Relaxed structures: AlBN2

Biaxial strain was applied to AlBN2 in the (110) plane. Positive strain is tensile. Indices refer to the conventional cell of the ordered crystal (P-4m2). On the cubic axes of the simpler crystal in which B and Al aren't told apart, (110) is of the type {100}. The atoms and the rest of the lattice relaxed, so that the only stress is the imposed one.

AlBN2 (P-4m2), relaxed in BLYP (Quantum ESPRESSO):
{"group": "P-4m2", "cell": {"a": 2.842, "c": 4.164}, "sites": [["Al", "1a", 0, 0, 0], ["B", "1c", 0.5, 0.5, 0.5], ["N", "2g", 0, 0.5, 0.7117]]}

AlBN2 (P-4m2), relaxed in TM (VASP):
{"group": "P-4m2", "cell": {"a": 2.795, "c": 4.122}, "sites": [["Al", "1a", 0, 0, 0], ["B", "1c", 0.5, 0.5, 0.5], ["N", "2g", 0, 0.5, 0.7101]]}

AlBN2 (P-4m2), -0.75% biaxial strain in the (110) plane, relaxed in r2SCAN (VASP):
{"group": "C222", "cell": {"a": 3.932, "b": 3.988, "c": 4.081}, "sites": [["Al", "2a", 0, 0, 0], ["B", "2c", 0, 0.5, 0.5], ["N", "4k", 0.25, 0.25, 0.2885]]}

AlBN2 (P-4m2), -0.75% biaxial strain in the (110) plane, relaxed in PBEsol (VASP):
{"group": "C222", "cell": {"a": 3.924, "b": 3.981, "c": 4.095}, "sites": [["Al", "2a", 0, 0, 0], ["B", "2c", 0, 0.5, 0.5], ["N", "4k", 0.25, 0.25, 0.2909]]}

AlBN2 (P-4m2), -0.75% biaxial strain in the (110) plane, relaxed in BLYP (Quantum ESPRESSO):
{"group": "C222", "cell": {"a": 3.989, "b": 4.043, "c": 4.132}, "sites": [["Al", "2a", 0, 0, 0], ["B", "2c", 0, 0.5, 0.5], ["N", "4k", 0.25, 0.25, 0.2884]]}

AlBN2 (P-4m2), -0.75% biaxial strain in the (110) plane, relaxed in TM (VASP):
{"group": "C222", "cell": {"a": 3.923, "b": 3.98, "c": 4.091}, "sites": [["Al", "2a", 0, 0, 0], ["B", "2c", 0, 0.5, 0.5], ["N", "4k", 0.25, 0.25, 0.2899]]}

AlBN2 (P-4m2), -0.75% biaxial strain in the (110) plane, relaxed in LDA (SIESTA):
{"group": "C222", "cell": {"a": 3.901, "b": 3.957, "c": 4.06}, "sites": [["Al", "2a", 0, 0, 0], ["B", "2c", 0, 0.5, 0.5], ["N", "4k", 0.25, 0.25, 0.2899]]}

AlBN2 (P-4m2), +0.75% biaxial strain in the (110) plane, relaxed in r2SCAN (VASP):
{"group": "C222", "cell": {"a": 3.935, "b": 3.991, "c": 4.143}, "sites": [["Al", "2a", 0, 0, 0], ["B", "2c", 0, 0.5, 0.5], ["N", "4k", 0.25, 0.25, 0.7117]]}

AlBN2 (P-4m2), +0.75% biaxial strain in the (110) plane, relaxed in PBEsol (VASP):
{"group": "C222", "cell": {"a": 3.925, "b": 3.983, "c": 4.157}, "sites": [["Al", "2a", 0, 0, 0], ["B", "2c", 0, 0.5, 0.5], ["N", "4k", 0.25, 0.25, 0.7092]]}

AlBN2 (P-4m2), +0.75% biaxial strain in the (110) plane, relaxed in BLYP (Quantum ESPRESSO):
{"group": "C222", "cell": {"a": 3.995, "b": 4.049, "c": 4.195}, "sites": [["Al", "2a", 0, 0, 0], ["B", "2c", 0, 0.5, 0.5], ["N", "4k", 0.25, 0.25, 0.7118]]}

AlBN2 (P-4m2), +0.75% biaxial strain in the (110) plane, relaxed in TM (VASP):
{"group": "C222", "cell": {"a": 3.923, "b": 3.982, "c": 4.153}, "sites": [["Al", "2a", 0, 0, 0], ["B", "2c", 0, 0.5, 0.5], ["N", "4k", 0.25, 0.25, 0.7102]]}

AlBN2 (P-4m2), +0.75% biaxial strain in the (110) plane, relaxed in LDA (SIESTA):
{"group": "C222", "cell": {"a": 3.904, "b": 3.96, "c": 4.121}, "sites": [["Al", "2a", 0, 0, 0], ["B", "2c", 0, 0.5, 0.5], ["N", "4k", 0.25, 0.25, 0.7102]]}

AlBN2 (P-4m2), +1.5% biaxial strain in the (110) plane, relaxed in r2SCAN (VASP):
{"group": "C222", "cell": {"a": 3.908, "b": 4.021, "c": 4.173}, "sites": [["Al", "2a", 0, 0, 0], ["B", "2c", 0, 0.5, 0.5], ["N", "4k", 0.25, 0.25, 0.7117]]}

AlBN2 (P-4m2), +1.5% biaxial strain in the (110) plane, relaxed in PBEsol (VASP):
{"group": "C222", "cell": {"a": 3.896, "b": 4.013, "c": 4.188}, "sites": [["Al", "2a", 0, 0, 0], ["B", "2c", 0, 0.5, 0.5], ["N", "4k", 0.25, 0.25, 0.7092]]}

AlBN2 (P-4m2), +1.5% biaxial strain in the (110) plane, relaxed in BLYP (Quantum ESPRESSO):
{"group": "C222", "cell": {"a": 3.971, "b": 4.079, "c": 4.226}, "sites": [["Al", "2a", 0, 0, 0], ["B", "2c", 0, 0.5, 0.5], ["N", "4k", 0.25, 0.25, 0.7119]]}

AlBN2 (P-4m2), +1.5% biaxial strain in the (110) plane, relaxed in TM (VASP):
{"group": "C222", "cell": {"a": 3.894, "b": 4.012, "c": 4.184}, "sites": [["Al", "2a", 0, 0, 0], ["B", "2c", 0, 0.5, 0.5], ["N", "4k", 0.25, 0.25, 0.7102]]}

AlBN2 (P-4m2), +1.5% biaxial strain in the (110) plane, relaxed in LDA (SIESTA):
{"group": "C222", "cell": {"a": 3.876, "b": 3.99, "c": 4.152}, "sites": [["Al", "2a", 0, 0, 0], ["B", "2c", 0, 0.5, 0.5], ["N", "4k", 0.25, 0.25, 0.7102]]}

AlBN2 (P-4m2), +1.5% biaxial strain in the (110) plane, other dimensions held, relaxed in r2SCAN (VASP):
{"group": "C222", "cell": {"a": 3.962, "b": 4.021, "c": 4.173}, "sites": [["Al", "2a", 0, 0, 0], ["B", "2c", 0, 0.5, 0.5], ["N", "4k", 0.25, 0.25, 0.7121]]}

AlBN2 (P-4m2), +1.5% biaxial strain in the (110) plane, other dimensions held, relaxed in PBEsol (VASP):
{"group": "C222", "cell": {"a": 3.954, "b": 4.013, "c": 4.188}, "sites": [["Al", "2a", 0, 0, 0], ["B", "2c", 0, 0.5, 0.5], ["N", "4k", 0.25, 0.25, 0.7095]]}

AlBN2 (P-4m2), +1.5% biaxial strain in the (110) plane, other dimensions held, relaxed in BLYP (Quantum ESPRESSO):
{"group": "C222", "cell": {"a": 4.019, "b": 4.079, "c": 4.226}, "sites": [["Al", "2a", 0, 0, 0], ["B", "2c", 0, 0.5, 0.5], ["N", "4k", 0.25, 0.25, 0.7122]]}

AlBN2 (P-4m2), +1.5% biaxial strain in the (110) plane, other dimensions held, relaxed in TM (VASP):
{"group": "C222", "cell": {"a": 3.952, "b": 4.012, "c": 4.184}, "sites": [["Al", "2a", 0, 0, 0], ["B", "2c", 0, 0.5, 0.5], ["N", "4k", 0.25, 0.25, 0.7105]]}

AlBN2 (P-4m2), +1.5% biaxial strain in the (110) plane, other dimensions held, relaxed in LDA (SIESTA):
{"group": "C222", "cell": {"a": 3.931, "b": 3.99, "c": 4.152}, "sites": [["Al", "2a", 0, 0, 0], ["B", "2c", 0, 0.5, 0.5], ["N", "4k", 0.25, 0.25, 0.7105]]}
